Relaxed structures: TaN

The outermost plane of Ta on both faces of a (10-10) film of TaN was replaced by V, Nb or Ru. The film has 10 atoms in its cell. They relaxed, at the in-plane lattice that an earlier step gave it.

A (10-10) film of TaN, about 7 Å thick, relaxed in LDA:
10
Lattice="5.148 0 0 0 2.8764 0 0 0 18.9444" pbc="T T F"
Ta 2.472 1.438 6.694
N 1.028 0 6.798
N 3.631 0 7.654
Ta 0.002 1.438 8
N 0.588 0 9.472
Ta 2.618 0 9.472
Ta 0.002 1.438 10.944
N 3.631 0 11.291
N 1.028 0 12.147
Ta 2.472 1.438 12.251

A (10-10) film of TaN, about 7 Å thick, with V for the outermost Ta, relaxed in LDA:
10
Lattice="5.148 0 0 0 2.8764 0 0 0 18.5575" pbc="T T F"
N 1.127 0 6.712
V 2.431 1.438 6.736
N 3.612 0 7.453
Ta 5.138 1.438 7.794
N 0.549 0 9.279
Ta 2.599 0 9.279
Ta 5.138 1.438 10.764
N 3.612 0 11.105
N 1.127 0 11.845
V 2.431 1.438 11.822

A (10-10) film of TaN, about 7 Å thick, with Nb for the outermost Ta, relaxed in LDA:
10
Lattice="5.148 0 0 0 2.8764 0 0 0 18.5575" pbc="T T F"
Nb 2.473 1.438 6.489
N 1.02 0 6.611
N 3.633 0 7.479
Ta 0.003 1.438 7.806
N 0.59 0 9.279
Ta 2.621 0 9.279
Ta 0.003 1.438 10.751
N 3.633 0 11.079
N 1.02 0 11.947
Nb 2.473 1.438 12.068

A (10-10) film of TaN, about 7 Å thick, with Ru for the outermost Ta, relaxed in LDA:
10
Lattice="5.148 0 0 0 2.8764 0 0 0 18.5575" pbc="T T F"
N 1.029 0 6.58
Ru 2.387 1.438 6.823
N 3.68 0 7.546
Ta 0.004 1.438 7.759
N 0.603 0 9.279
Ta 2.666 0 9.279
Ta 0.004 1.438 10.799
N 3.68 0 11.012
Ru 2.387 1.438 11.734
N 1.029 0 11.978
